Relaxed structures from a DFT study of Se on O's site in Y2O3 (Ia-3)

They can include metastable forms and reference structures, such as a clean host or a free molecule. Learned potentials proposed many of the starting structures, and made any amorphous part.

A periodic cell (O47SeY32, charge +4), relaxed in r2SCAN:
80
Lattice="0 0 -10.6087 0 10.6087 0 10.6087 0 0" pbc="T T T"
Y 7.931 2.361 -10.596
Y 7.963 7.612 -10.6
Y 5.345 10.603 -10.55
Y 0.019 5.353 -10.544
Y 2.772 8.198 -10.518
Y 0.122 10.52 -10.52
O 3.784 1.374 -9.631
O 6.841 3.929 -9.583
O 9.175 9.246 -9.621
O 1.521 6.669 -9.524
O 9.607 1.477 -9.339
O 1.068 3.801 -9.254
O 6.347 6.799 -9.232
O 4.302 9.161 -9.185
O 6.709 1.087 -9.136
O 3.931 4.257 -9.147
O 9.235 6.353 -9.106
O 1.386 9.587 -9.036
Y 5.333 2.694 -8.343
Y 0.012 7.904 -8.323
Y 3.035 0.018 -7.981
Y 2.342 5.305 -7.952
Y 7.62 5.313 -7.962
Y 8.268 10.604 -8.034
Y 10.607 2.699 -7.653
Y 5.305 7.948 -7.624
O 9.234 4.257 -6.809
O 3.927 6.367 -6.782
O 6.67 9.579 -6.827
O 1.433 1.121 -6.73
O 4.307 1.529 -6.747
O 6.349 3.822 -6.7
O 1.066 6.842 -6.678
O 9.509 9.046 -6.74
O 9.152 1.331 -6.406
O 1.485 3.95 -6.354
O 6.819 6.698 -6.353
O 3.773 9.261 -6.342
Y 0.037 10.476 -5.682
Y 2.835 2.429 -5.473
Y 5.287 0.004 -5.378
Y 10.604 5.365 -5.363
Y 7.896 8.268 -5.358
Y 7.953 2.984 -5.34
Y 5.338 5.335 -5.315
Y 2.684 7.622 -5.324
O 6.694 1.408 -4.306
O 3.843 3.975 -4.289
O 9.15 6.784 -4.231
O 1.391 9.377 -4.209
O 9.637 3.825 -3.971
O 6.326 9.12 -3.967
O 3.775 1.113 -3.877
O 4.279 6.834 -3.935
O 6.723 4.269 -3.837
O 1.402 6.367 -3.818
O 9.182 9.783 -3.815
Y 5.285 2.721 -3.021
Se 10.341 0.202 -2.852
Y 0.105 7.843 -2.901
Y 7.295 0.024 -2.68
Y 3.052 5.355 -2.66
Y 8.29 5.359 -2.684
Y 2.542 10.454 -2.557
Y 0.01 2.991 -2.259
Y 5.363 7.895 -2.303
O 9.179 1.091 -1.774
O 1.416 4.379 -1.466
O 6.727 6.334 -1.491
O 4.064 9.529 -1.459
O 6.333 1.526 -1.378
O 4.262 3.83 -1.399
O 9.583 6.794 -1.361
O 1.398 1.379 -1.343
O 1.26 8.938 -1.262
O 9.141 3.944 -1.051
O 3.884 6.674 -1.044
O 6.824 9.236 -1.04
Y 2.69 3.028 -0.017
Y 5.337 5.301 -0.009

A periodic cell (O47SeY32, charge +3, atomic moments summing to 0.8 μB), relaxed in r2SCAN:
80
Lattice="0 0 -10.6087 0 10.6087 0 10.6087 0 0" pbc="T T T"
Y 7.921 2.291 -10.594
Y 0.021 5.375 -10.59
O 3.804 1.384 -9.59
O 6.816 3.939 -9.587
O 1.496 6.735 -9.6
O 9.128 9.236 -9.604
O 9.593 1.495 -9.252
O 1.054 3.821 -9.283
O 6.357 6.808 -9.251
O 6.688 1.038 -9.153
O 3.948 4.274 -9.158
O 4.253 9.157 -9.226
O 9.236 6.351 -9.119
O 1.368 9.63 -9.057
Y 5.336 2.671 -8.381
Y 10.607 7.948 -8.357
Y 7.627 5.312 -7.985
Y 2.381 5.387 -8.045
Y 3.036 10.6 -7.97
Y 8.251 10.567 -8.023
Y 0.015 2.694 -7.674
Y 5.314 7.963 -7.64
O 4.37 1.472 -6.772
O 9.249 4.222 -6.775
O 3.96 6.365 -6.793
O 9.463 8.99 -6.755
O 6.667 9.562 -6.79
O 6.314 3.811 -6.702
O 1.065 6.872 -6.707
O 1.391 1.134 -6.477
O 1.607 4.04 -6.508
O 9.096 1.307 -6.431
O 6.82 6.679 -6.39
O 3.804 9.243 -6.365
Y 2.993 2.551 -5.531
Y 10.531 10.28 -5.459
Y 7.853 2.941 -5.402
Y 0.073 5.407 -5.417
Y 5.373 5.382 -5.293
Y 2.703 7.626 -5.312
Y 7.894 8.244 -5.295
Y 5.295 10.577 -5.308
Se 0.355 2.286 -4.619
O 6.763 1.367 -4.282
O 3.919 4.021 -4.259
O 9.133 6.599 -4.274
O 1.497 9.285 -4.26
O 3.792 1.163 -3.898
O 9.755 3.549 -3.948
O 4.285 6.836 -3.925
O 6.342 9.119 -3.927
O 9.236 9.51 -3.851
O 6.8 4.228 -3.847
O 1.39 6.353 -3.85
Y 5.325 2.673 -2.995
Y 0.018 7.931 -2.978
Y 7.626 10.606 -2.669
Y 3.016 5.343 -2.649
Y 8.272 5.358 -2.619
Y 2.397 10.544 -2.63
Y 5.324 7.965 -2.307
Y 10.568 2.714 -1.935
O 9.221 1.035 -1.454
O 1.392 4.317 -1.464
O 6.703 6.352 -1.527
O 3.945 9.585 -1.521
O 6.348 1.493 -1.404
O 4.283 3.839 -1.402
O 9.56 6.817 -1.383
O 1.08 9.107 -1.379
O 1.519 1.378 -1.156
O 6.804 9.243 -1.055
O 9.088 3.971 -1.014
O 3.828 6.714 -1.037
Y 5.319 0.011 -0.021
Y 2.704 3.022 -0.021
Y 5.322 5.325 -0.017
Y 7.952 7.632 -0.009
Y 2.675 8.317 0
Y 0.008 10.574 -0.002

A periodic cell (O47SeY32, charge +4), relaxed in r2SCAN:
80
Lattice="0 0 -10.6087 0 10.6087 0 10.6087 0 0" pbc="T T T"
Y 0.026 0.022 -10.554
Y 5.334 0.008 -10.598
Y 0.019 5.325 -10.583
Y 5.322 5.322 -10.597
Y 2.694 8.283 -10.566
Y 7.954 2.312 -10.548
O 3.841 1.407 -9.617
O 6.815 3.933 -9.563
O 1.508 6.687 -9.565
O 9.112 9.241 -9.603
O 1.058 3.809 -9.211
O 6.354 6.808 -9.213
O 4.282 9.137 -9.231
O 6.699 1.038 -9.112
O 9.553 1.468 -9.072
O 3.928 4.28 -9.108
O 9.221 6.306 -9.13
O 1.35 9.611 -8.951
Y 10.578 7.873 -8.405
Y 5.34 2.695 -8.33
Y 3.11 0.046 -8.03
Y 7.62 5.3 -7.956
Y 2.353 5.351 -7.965
Y 8.25 10.517 -8.022
Y 0.073 2.72 -7.601
Y 5.292 7.948 -7.629
O 1.502 1.13 -6.761
O 9.217 4.185 -6.751
O 3.954 6.346 -6.769
O 9.474 9 -6.797
O 6.628 9.586 -6.784
O 4.345 1.517 -6.716
O 6.35 3.826 -6.664
O 1.042 6.952 -6.646
O 1.508 4.013 -6.337
O 6.817 6.699 -6.346
O 3.701 9.26 -6.339
O 9.366 1.163 -5.983
Y 0.583 9.962 -5.967
Y 2.856 2.454 -5.47
Y 5.35 5.34 -5.282
Y 0 5.373 -5.312
Y 2.752 7.538 -5.259
Y 7.896 8.292 -5.348
Y 5.253 10.592 -5.284
Y 7.87 3.062 -5.243
O 6.666 1.411 -4.282
O 3.85 3.988 -4.26
Se 9.75 0.954 -4.243
O 9.147 6.809 -4.211
O 1.569 9.217 -4.201
O 9.376 9.829 -4.022
O 3.718 1.141 -3.865
O 9.672 3.809 -3.921
O 4.322 6.805 -3.891
O 6.409 9.157 -3.898
O 6.733 4.274 -3.793
O 1.391 6.357 -3.78
Y 5.261 2.694 -2.98
Y 0.087 7.918 -2.932
Y 7.505 0.081 -2.586
Y 3.023 5.334 -2.612
Y 8.318 5.363 -2.627
Y 2.398 10.53 -2.562
Y 5.347 7.95 -2.286
Y 10.549 2.807 -2.134
O 1.387 4.305 -1.46
O 6.713 6.351 -1.488
O 3.962 9.575 -1.483
O 9.245 1.024 -1.436
O 6.346 1.522 -1.374
O 4.264 3.846 -1.371
O 9.6 6.814 -1.361
O 1.067 9.127 -1.304
O 1.483 1.419 -1.188
O 9.12 3.942 -1.003
O 3.838 6.717 -1.02
O 6.815 9.252 -1.039
Y 2.684 3.023 -0.007
Y 7.946 7.609 -0.002

A periodic cell (O95SeY64), relaxed in r2SCAN:
160
Lattice="-10.6087 -10.6087 0 -10.6087 0 -10.6087 0 -10.6087 -10.6087" pbc="T T T"
O -12.09 -11.979 -20.206
O -14.889 -14.414 -19.827
O -17.304 -16.964 -19.723
Y -13.625 -15.909 -18.558
Y -12.961 -10.621 -18.608
Y -15.935 -13.25 -18.22
Y -10.576 -7.996 -18.212
O -9.164 -9.617 -17.544
O -16.822 -19.817 -17.375
O -17.29 -14.864 -17.402
O -11.734 -12.198 -17.368
O -14.563 -11.651 -17.409
O -14.891 -17.413 -17.283
O -19.628 -17.274 -17.05
O -14.429 -14.533 -16.962
O -12.122 -9.313 -17.026
Y -18.312 -18.811 -16.139
Y -10.593 -10.815 -16.135
Y -13.263 -18.226 -15.909
Y -15.889 -15.887 -15.902
Y -10.617 -15.902 -15.911
Y -18.57 -13.617 -15.906
Y -13.294 -12.932 -15.915
Y -15.917 -10.61 -15.903
Y -10.556 -5.393 -15.83
O -14.41 -19.855 -14.867
O -17.345 -17.278 -14.895
O -12.11 -14.535 -14.868
O -9.091 -11.987 -14.878
O -14.416 -9.244 -14.849
Se -9.823 -8.729 -14.735
O -11.644 -17.406 -14.54
O -16.95 -14.425 -14.524
O -14.868 -12.107 -14.53
O -11.971 -11.668 -14.488
O -6.669 -9.564 -14.477
O -14.518 -16.962 -14.413
O -19.816 -14.884 -14.393
O -9.233 -14.866 -14.415
O -11.766 -6.689 -14.36
Y -15.903 -18.578 -13.609
Y -10.608 -13.252 -13.61
Y -12.905 -15.916 -13.259
Y -13.567 -10.611 -13.27
Y -8.292 -10.593 -13.253
Y -2.987 -10.617 -13.254
Y -18.211 -15.94 -13.249
Y -12.965 -5.237 -13.238
Y -10.604 -18.567 -12.922
Y -15.898 -13.277 -12.913
Y -5.325 -13.249 -12.908
Y -10.749 -7.792 -12.553
O -11.98 -20.177 -12.107
O -9.229 -16.961 -12.109
O -14.523 -14.887 -12.091
O -17.278 -11.669 -12.114
O -6.701 -11.626 -12.11
O -11.644 -14.412 -11.986
O -20.155 -12.108 -11.988
O -9.57 -12.072 -11.996
O -12.042 -9.548 -12.006
O -14.881 -9.131 -11.982
O -4.257 -9.114 -11.99
O -6.35 -6.823 -11.981
O -9.236 -6.251 -11.988
O -11.671 -3.761 -11.962
O -12.1 -17.293 -11.656
O -14.39 -12.003 -11.662
O -17.388 -14.559 -11.65
O -6.826 -14.521 -11.647
O -3.833 -11.97 -11.639
O -9.143 -9.2 -11.599
O -12.22 -6.566 -11.488
Y -7.962 -18.228 -10.611
Y -10.604 -15.92 -10.612
Y -5.33 -15.896 -10.601
Y -13.252 -13.623 -10.593
Y -18.547 -12.937 -10.627
Y -7.975 -12.901 -10.606
Y -21.202 -10.608 -10.612
Y -15.895 -10.639 -10.628
Y -10.62 -10.617 -10.58
Y -5.323 -10.588 -10.612
Y -13.324 -8.315 -10.553
Y -2.642 -8.301 -10.613
Y -7.951 -7.591 -10.569
Y -5.284 -5.321 -10.598
Y -13.289 -2.972 -10.595
Y -10.623 -5.22 -10.54
O -9.13 -14.516 -9.578
O -17.385 -9.245 -9.604
O -12.102 -12.004 -9.543
O -6.8 -9.22 -9.546
O -14.457 -6.672 -9.547
O -3.794 -6.696 -9.543
O -9.098 -3.92 -9.541
O -16.918 -12.154 -9.256
O -9.577 -17.41 -9.247
O -14.843 -14.461 -9.214
O -6.359 -12.094 -9.236
O -11.661 -9.111 -9.209
O -1.042 -9.117 -9.246
O -9.583 -6.78 -9.204
O -11.974 -14.894 -9.099
O -9.239 -11.656 -9.098
O -14.533 -9.587 -9.112
O -3.942 -9.565 -9.132
O -6.669 -6.346 -9.09
O -12.011 -4.226 -9.08
O -9.208 -1.069 -9.137
Y -10.61 -13.279 -8.274
Y -15.897 -7.956 -8.34
Y -5.288 -7.959 -8.274
Y -10.6 -2.658 -8.328
Y -8.3 -15.883 -7.982
Y -18.16 -10.661 -8.007
Y -12.912 -10.622 -7.938
Y -7.619 -10.604 -7.946
Y -8.293 -5.305 -7.932
Y -2.953 -5.345 -7.92
Y -10.618 -7.951 -7.599
Y -5.277 -2.694 -7.61
O -14.513 -11.694 -6.796
O -9.234 -9.558 -6.792
O -12.002 -6.34 -6.794
O -6.666 -4.288 -6.783
O -9.58 -14.443 -6.651
O -11.641 -12.1 -6.67
O -6.35 -9.114 -6.67
O -1.331 -6.395 -6.723
O -9.56 -3.788 -6.674
O -4.212 -6.839 -6.647
O -6.773 -1.417 -6.357
O -6.814 -11.985 -6.34
O -12.105 -9.233 -6.336
O -9.123 -6.674 -6.332
O -3.789 -3.959 -6.335
Y -13.233 -12.941 -5.298
Y -10.605 -10.609 -5.294
Y -7.961 -8.299 -5.294
Y -5.284 -5.337 -5.29
Y -7.93 -3.017 -5.298
Y -5.275 -0.053 -5.301
Y -2.589 -7.656 -5.236
O -9.114 -11.992 -4.26
O -6.804 -6.689 -4.254
O -1.457 -3.923 -4.259
O -9.563 -9.121 -3.922
O -6.335 -3.823 -3.917
O -4.24 -1.522 -3.916
O -11.978 -11.655 -3.803
O -6.684 -9.566 -3.808
O -3.948 -6.351 -3.784
Y -10.597 -13.265 -2.992
Y -5.306 -7.961 -2.983
Y -8.294 -10.617 -2.654
Y -7.615 -5.307 -2.65
O -3.974 -4.218 -1.466
O -6.348 -6.789 -1.371
O -9.109 -9.233 -1.053

A periodic cell (O95SeY64, charge +2), relaxed in r2SCAN:
160
Lattice="-10.6087 -10.6087 0 -10.6087 0 -10.6087 0 -10.6087 -10.6087" pbc="T T T"
O -12.083 -11.999 -20.224
O -14.871 -14.419 -19.865
O -17.276 -16.958 -19.766
Y -12.99 -10.653 -18.659
Y -13.611 -15.912 -18.569
Y -15.923 -13.257 -18.253
Y -10.592 -7.974 -18.239
O -16.858 -19.758 -17.351
O -17.274 -14.855 -17.416
O -14.567 -11.666 -17.419
O -14.898 -17.4 -17.291
O -11.737 -12.197 -17.348
O -9.184 -9.553 -17.247
O -19.578 -17.211 -17.131
O -12.211 -9.333 -17.105
O -14.423 -14.534 -16.982
Y -18.301 -18.73 -16.132
Y -10.727 -10.812 -16.089
Y -13.272 -18.224 -15.916
Y -15.879 -15.865 -15.904
Y -10.623 -15.904 -15.913
Y -18.535 -13.592 -15.917
Y -13.328 -12.948 -15.909
Se -10.328 -8.216 -15.068
O -14.458 -19.846 -14.868
O -17.355 -17.235 -14.873
O -12.116 -14.528 -14.869
O -9.144 -11.889 -14.878
O -14.425 -9.255 -14.873
O -11.655 -17.403 -14.548
O -16.952 -14.4 -14.524
O -14.883 -12.105 -14.525
O -12.001 -11.655 -14.463
O -6.822 -9.485 -14.492
O -14.529 -16.959 -14.416
O -19.824 -14.895 -14.441
O -9.235 -14.829 -14.417
O -11.549 -6.957 -14.407
Y -15.91 -18.55 -13.602
Y -10.629 -13.261 -13.598
Y -12.918 -15.915 -13.263
Y -13.608 -10.618 -13.257
Y -2.99 -10.614 -13.267
Y -18.212 -15.897 -13.245
Y -8.244 -10.662 -13.217
Y -12.938 -5.275 -13.221
Y -10.608 -18.568 -12.939
Y -15.914 -13.258 -12.9
Y -5.296 -13.273 -12.927
Y -10.661 -7.895 -12.445
O -11.989 -20.175 -12.123
O -9.23 -16.958 -12.128
O -14.536 -14.873 -12.095
O -17.292 -11.651 -12.091
O -6.683 -11.65 -12.143
O -11.658 -14.407 -11.986
O -20.163 -12.121 -11.984
O -9.555 -12.101 -11.992
O -12.015 -9.591 -12.02
O -14.879 -9.125 -11.985
O -4.272 -9.121 -12.005
O -6.345 -6.791 -11.982
O -9.218 -6.285 -12.007
O -11.655 -3.807 -11.987
O -12.105 -17.292 -11.669
O -6.788 -14.533 -11.66
O -3.824 -11.987 -11.658
O -9.093 -9.24 -11.68
O -17.405 -14.53 -11.634
O -14.414 -11.992 -11.644
O -12.162 -6.623 -11.542
Y -7.96 -18.231 -10.638
Y -15.898 -15.907 -10.6
Y -10.612 -15.928 -10.627
Y -13.267 -13.618 -10.601
Y -18.555 -12.908 -10.604
Y -7.957 -12.932 -10.612
Y -10.622 -10.671 -10.565
Y -15.922 -10.622 -10.611
Y -5.307 -10.601 -10.621
Y -13.32 -8.336 -10.553
Y -2.647 -8.295 -10.632
Y -7.909 -7.584 -10.565
Y -13.265 -2.984 -10.614
Y -10.593 -5.223 -10.541
O -9.137 -14.516 -9.611
O -17.413 -9.234 -9.567
O -6.802 -9.232 -9.571
O -14.427 -6.681 -9.565
O -3.802 -6.688 -9.558
O -12.105 -12.003 -9.55
O -9.097 -3.907 -9.534
O -9.57 -17.42 -9.267
O -6.356 -12.101 -9.258
O -1.035 -9.116 -9.259
O -14.861 -14.434 -9.213
O -16.954 -12.104 -9.212
O -3.949 -9.565 -9.157
O -11.64 -9.124 -9.228
O -9.572 -6.795 -9.224
O -11.979 -14.892 -9.104
O -9.228 -11.666 -9.113
O -14.535 -9.584 -9.107
O -6.676 -6.343 -9.098
O -11.997 -4.24 -9.102
O -9.238 -1.012 -9.086
Y -10.615 -13.269 -8.304
Y -5.304 -7.965 -8.306
Y -15.893 -7.945 -8.344
Y -10.604 -2.659 -8.322
Y -8.244 -15.859 -8.052
Y -18.201 -10.63 -7.96
Y -7.617 -10.607 -7.956
Y -2.978 -5.317 -7.954
Y -12.918 -10.623 -7.929
Y -8.292 -5.301 -7.923
Y -10.612 -7.957 -7.6
Y -5.295 -2.669 -7.603
O -14.531 -11.671 -6.776
O -9.232 -9.567 -6.799
O -12.001 -6.346 -6.799
O -6.68 -4.262 -6.772
O -9.548 -14.4 -6.696
O -11.653 -12.12 -6.677
O -6.346 -9.117 -6.687
O -4.253 -6.823 -6.684
O -1.345 -6.397 -6.739
O -9.563 -3.783 -6.671
O -6.805 -11.985 -6.365
O -12.109 -9.24 -6.338
O -9.121 -6.673 -6.336
O -3.798 -3.948 -6.345
O -6.794 -1.383 -6.341
Y -10.512 -15.863 -5.388
Y -2.714 -7.701 -5.381
Y -13.246 -12.945 -5.301
Y -10.602 -10.618 -5.302
Y -5.323 -10.622 -5.309
Y -7.957 -8.301 -5.305
Y -5.292 -5.309 -5.297
Y -7.953 -2.988 -5.298
Y -5.295 -0.033 -5.298
O -9.111 -12 -4.261
O -6.775 -6.683 -4.266
O -1.461 -4.01 -4.273
O -9.564 -9.126 -3.936
O -6.34 -3.812 -3.929
O -4.258 -1.507 -3.927
O -11.984 -11.691 -3.808
O -6.683 -9.566 -3.813
O -3.847 -6.386 -3.835
Y -10.589 -13.273 -2.998
Y -5.303 -7.968 -3.002
Y -8.297 -10.615 -2.659
Y -7.616 -5.306 -2.662
O -3.914 -4.265 -1.525
O -6.338 -6.793 -1.399
O -9.112 -9.236 -1.066
Y -10.604 -10.601 -0.024
Y -5.303 -5.309 -0.019

A periodic cell (O95SeY64, charge +4), relaxed in r2SCAN:
160
Lattice="-10.6087 -10.6087 0 -10.6087 0 -10.6087 0 -10.6087 -10.6087" pbc="T T T"
O -12.151 -11.997 -20.212
O -14.903 -14.413 -19.84
O -17.303 -16.943 -19.715
Y -13.637 -15.907 -18.564
Y -12.996 -10.706 -18.645
Y -15.973 -13.257 -18.235
Y -10.547 -7.92 -18.215
O -17.311 -14.859 -17.388
O -11.767 -12.232 -17.419
O -14.585 -11.643 -17.408
O -9.102 -9.509 -17.37
O -16.868 -19.711 -17.329
O -14.898 -17.377 -17.284
O -14.442 -14.513 -16.96
O -19.714 -17.277 -16.946
Y -10.011 -11.305 -16.629
O -11.866 -9.47 -16.635
Y -18.356 -18.798 -16.075
Y -13.35 -12.935 -15.967
Y -13.293 -18.204 -15.897
Y -15.912 -15.868 -15.89
Y -10.65 -15.873 -15.913
Y -18.596 -13.583 -15.895
Y -5.313 -10.627 -15.892
O -17.395 -17.249 -14.872
Se -11.468 -9.696 -14.894
O -14.506 -9.213 -14.915
O -14.494 -19.829 -14.845
O -12.102 -14.402 -14.825
O -9.054 -12.017 -14.841
O -11.87 -11.428 -14.643
O -11.673 -17.344 -14.526
O -16.972 -14.386 -14.518
O -14.826 -12.082 -14.518
O -6.871 -9.496 -14.477
O -11.569 -6.857 -14.529
O -14.553 -16.939 -14.391
O -19.868 -14.863 -14.41
O -9.231 -14.866 -14.391
Y -15.932 -18.532 -13.579
Y -10.553 -13.323 -13.565
Y -18.236 -15.876 -13.256
Y -12.932 -5.269 -13.255
Y -12.937 -15.89 -13.235
Y -8.231 -10.708 -13.194
Y -3.016 -10.595 -13.233
Y -13.733 -10.55 -13.223
Y -10.64 -18.543 -12.899
Y -15.922 -13.257 -12.905
Y -5.301 -13.275 -12.904
Y -10.696 -7.831 -12.756
O -9.251 -16.948 -12.076
O -14.547 -14.851 -12.077
O -6.688 -11.659 -12.099
O -17.307 -11.648 -12.09
O -12.005 -9.602 -12.109
O -9.255 -6.319 -12.09
O -12.009 -20.16 -12.03
O -11.643 -14.401 -11.97
O -9.564 -12.107 -11.983
O -14.89 -9.115 -12.003
O -4.289 -9.093 -11.963
O -6.375 -6.767 -11.984
O -11.675 -3.821 -11.983
O -20.203 -12.094 -11.906
O -9.137 -9.204 -11.841
O -14.424 -11.967 -11.653
O -12.138 -17.276 -11.627
O -17.425 -14.511 -11.636
O -6.807 -14.531 -11.639
O -3.842 -11.986 -11.646
O -12.119 -6.681 -11.631
Y -7.971 -18.208 -10.604
Y -10.634 -15.91 -10.586
Y -5.324 -15.91 -10.605
Y -13.272 -13.594 -10.588
Y -18.563 -12.916 -10.6
Y -7.969 -12.939 -10.566
Y -15.918 -10.611 -10.619
Y -10.628 -10.623 -10.591
Y -5.322 -10.601 -10.592
Y -0.014 -10.58 -10.57
Y -13.289 -8.317 -10.576
Y -2.683 -8.285 -10.576
Y -7.956 -7.602 -10.619
Y -10.612 -5.291 -10.602
Y -5.317 -5.294 -10.596
Y -13.311 -3.012 -10.632
O -9.136 -14.531 -9.55
O -12.112 -11.971 -9.562
O -17.376 -9.205 -9.6
O -6.841 -9.226 -9.582
O -14.415 -6.678 -9.577
O -9.132 -3.928 -9.569
O -3.849 -6.683 -9.543
O -9.583 -17.413 -9.199
O -14.879 -14.418 -9.21
O -16.955 -12.095 -9.232
O -6.378 -12.09 -9.229
O -11.654 -9.106 -9.239
O -9.575 -6.795 -9.238
O -12.034 -4.31 -9.163
O -12.005 -14.871 -9.089
O -9.257 -11.643 -9.117
O -14.538 -9.563 -9.13
O -3.959 -9.579 -9.099
O -1.097 -9.148 -9.066
O -6.716 -6.344 -9.111
O -9.296 -1.003 -8.9
Y -10.678 -2.756 -8.424
Y -10.636 -13.249 -8.28
Y -5.345 -7.957 -8.288
Y -15.879 -7.917 -8.337
Y -8.3 -15.871 -7.956
Y -18.101 -10.577 -8.035
Y -8.306 -5.301 -7.959
Y -3.004 -5.32 -7.955
Y -12.938 -10.6 -7.938
Y -7.659 -10.588 -7.948
Y -10.639 -7.931 -7.604
Y -5.305 -2.669 -7.612
O -14.588 -11.648 -6.783
O -9.27 -9.531 -6.783
O -1.402 -6.467 -6.774
O -12.014 -6.305 -6.777
O -6.684 -4.277 -6.784
O -9.59 -14.416 -6.67
O -11.688 -12.088 -6.668
O -6.393 -9.103 -6.674
O -4.273 -6.816 -6.665
O -9.592 -3.624 -6.641
O -6.847 -11.977 -6.353
O -12.139 -9.207 -6.339
O -9.148 -6.611 -6.336
O -3.819 -3.937 -6.345
O -6.916 -1.353 -6.329
Y -10.609 -15.889 -5.3
Y -13.28 -12.916 -5.292
Y -10.639 -10.591 -5.285
Y -5.38 -10.604 -5.307
Y -8.005 -8.276 -5.291
Y -2.741 -7.564 -5.253
Y -5.303 -5.319 -5.303
Y -7.862 -3.095 -5.264
O -6.81 -6.673 -4.253
O -1.515 -3.942 -4.257
O -9.148 -11.973 -4.222
O -9.604 -9.097 -3.901
O -6.311 -3.852 -3.898
O -4.298 -1.481 -3.914
O -12.02 -11.648 -3.789
O -6.729 -9.558 -3.797
O -3.905 -6.36 -3.818
Y -10.63 -13.242 -2.97
Y -5.366 -7.949 -3
Y -8.334 -10.593 -2.626
Y -7.619 -5.321 -2.616
O -3.936 -4.275 -1.506
O -6.365 -6.799 -1.37
O -9.152 -9.219 -1

A periodic cell (O95SeY64, charge -2), relaxed in r2SCAN:
160
Lattice="-10.6087 -10.6087 0 -10.6087 0 -10.6087 0 -10.6087 -10.6087" pbc="T T T"
O -12.079 -11.963 -20.21
O -17.319 -16.854 -19.932
O -14.865 -14.384 -19.864
Y -13.59 -15.897 -18.574
Y -12.954 -10.612 -18.608
Y -15.917 -13.229 -18.243
Y -10.588 -7.98 -18.207
O -9.189 -9.627 -17.567
O -16.772 -19.923 -17.385
O -17.304 -14.716 -17.438
O -11.729 -12.19 -17.362
O -14.551 -11.629 -17.402
O -14.72 -17.42 -17.319
O -19.813 -17.267 -16.998
O -14.436 -14.533 -17.009
O -12.136 -9.299 -17.02
Y -18.239 -18.701 -16.255
Y -10.601 -10.778 -16.113
Y -16 -16.002 -16.048
Y -13.24 -18.222 -15.911
Y -10.603 -15.894 -15.916
Y -18.563 -13.592 -15.914
Y -13.311 -12.953 -15.921
Y -10.579 -5.369 -15.837
O -14.384 -19.861 -14.869
O -12.102 -14.533 -14.878
O -9.096 -11.98 -14.877
O -17.363 -17.296 -14.783
O -14.41 -9.236 -14.849
Se -9.741 -8.707 -14.735
O -11.618 -17.386 -14.541
O -16.981 -14.435 -14.541
O -14.875 -12.097 -14.537
O -11.982 -11.673 -14.478
O -14.516 -16.987 -14.434
O -19.832 -14.864 -14.383
O -9.227 -14.85 -14.422
O -6.621 -9.592 -14.447
O -11.778 -6.693 -14.364
Y -15.899 -18.574 -13.603
Y -10.61 -13.247 -13.608
Y -18.219 -15.936 -13.257
Y -12.925 -15.918 -13.279
Y -13.572 -10.608 -13.265
Y -8.271 -10.584 -13.26
Y -2.976 -10.604 -13.262
Y -12.958 -5.228 -13.241
Y -10.599 -18.552 -12.926
Y -15.906 -13.288 -12.942
Y -5.317 -13.225 -12.924
Y -10.764 -7.81 -12.564
O -11.971 -20.165 -12.111
O -9.227 -16.942 -12.126
O -14.527 -14.885 -12.095
O -17.276 -11.665 -12.125
O -6.691 -11.618 -12.101
O -11.648 -14.409 -11.991
O -20.154 -12.093 -11.993
O -9.567 -12.075 -11.993
O -12.055 -9.553 -11.992
O -14.885 -9.117 -11.989
O -4.239 -9.107 -11.983
O -9.243 -6.263 -11.987
O -11.651 -3.757 -11.966
O -6.34 -6.82 -11.949
O -12.1 -17.286 -11.664
O -6.813 -14.497 -11.69
O -14.393 -12.001 -11.67
O -17.383 -14.551 -11.646
O -3.825 -11.948 -11.64
O -9.147 -9.204 -11.587
O -12.221 -6.56 -11.487
Y -7.949 -18.201 -10.634
Y -15.895 -15.921 -10.601
Y -10.577 -15.911 -10.593
Y -13.248 -13.617 -10.601
Y -18.539 -12.921 -10.633
Y -7.971 -12.917 -10.599
Y -21.188 -10.586 -10.61
Y -15.891 -10.606 -10.609
Y -10.623 -10.623 -10.576
Y -5.318 -10.576 -10.618
Y -2.636 -8.29 -10.617
Y -7.953 -7.587 -10.576
Y -13.274 -2.951 -10.609
Y -13.357 -8.304 -10.518
Y -10.613 -5.22 -10.549
O -9.117 -14.523 -9.583
O -17.399 -9.217 -9.615
O -14.471 -6.64 -9.556
O -12.099 -12.009 -9.542
O -6.795 -9.207 -9.55
O -3.795 -6.691 -9.547
O -9.085 -3.913 -9.549
O -9.578 -17.434 -9.253
O -16.917 -12.142 -9.26
O -1.055 -9.115 -9.252
O -14.844 -14.447 -9.22
O -6.355 -12.07 -9.246
O -11.655 -9.102 -9.208
O -9.573 -6.771 -9.204
O -9.202 -1.064 -9.155
O -11.975 -14.894 -9.101
O -9.231 -11.654 -9.094
O -14.532 -9.601 -9.11
O -3.941 -9.558 -9.127
O -6.668 -6.338 -9.087
O -11.985 -4.201 -9.099
Y -10.576 -13.306 -8.27
Y -5.288 -7.95 -8.282
Y -16.03 -7.812 -8.255
Y -10.587 -2.639 -8.333
Y -18.153 -10.637 -8.001
Y -7.612 -10.594 -7.953
Y -8.194 -16.013 -7.886
Y -12.92 -10.614 -7.945
Y -8.288 -5.298 -7.939
Y -2.964 -5.336 -7.927
Y -10.606 -7.945 -7.604
Y -5.276 -2.679 -7.613
O -14.498 -11.71 -6.797
O -9.22 -9.547 -6.8
O -11.938 -6.315 -6.812
O -6.663 -4.285 -6.793
O -11.624 -12.1 -6.673
O -6.34 -9.097 -6.677
O -4.233 -6.831 -6.652
O -1.389 -6.379 -6.724
O -9.549 -3.779 -6.686
O -9.579 -14.439 -6.63
O -6.771 -1.437 -6.36
O -6.808 -11.932 -6.335
O -12.081 -9.232 -6.344
O -9.099 -6.665 -6.335
O -3.786 -3.952 -6.34
Y -13.224 -12.93 -5.305
Y -10.597 -10.605 -5.309
Y -5.302 -10.597 -5.3
Y -7.952 -8.293 -5.303
Y -5.282 -5.322 -5.3
Y -7.929 -3.002 -5.305
Y -5.278 -0.05 -5.294
Y -2.594 -7.64 -5.239
O -9.108 -11.971 -4.257
O -6.801 -6.675 -4.282
O -1.479 -3.901 -4.241
O -9.559 -9.105 -3.934
O -6.329 -3.805 -3.935
O -4.209 -1.527 -3.913
O -11.965 -11.635 -3.811
O -6.682 -9.555 -3.814
O -3.951 -6.337 -3.789
Y -10.594 -13.251 -2.997
Y -5.303 -7.953 -3
Y -8.289 -10.604 -2.657
Y -7.605 -5.294 -2.665
O -3.948 -4.171 -1.51
O -6.335 -6.772 -1.438
O -9.11 -9.223 -1.072
Y -5.299 -5.269 -0.045
